Relaxed structures: Mg2ZnO3

In Mg2ZnO3, every Mg atom was replaced by Cu or Cd. Each began in the structure of Mg2ZnO3, and the atoms and the lattice relaxed within its symmetry.

Cd2ZnO3 (P-3m1), relaxed in r2SCAN (VASP):
{"group": "P-3m1", "cell": {"a": 3.224, "c": 7.999}, "sites": [["Cd", "2d", "1/3", "2/3", 0.3233], ["O", "1b", 0, 0, 0.5], ["O", "2d", "1/3", "2/3", 0.8565], ["Zn", "1a", 0, 0, 0]]}
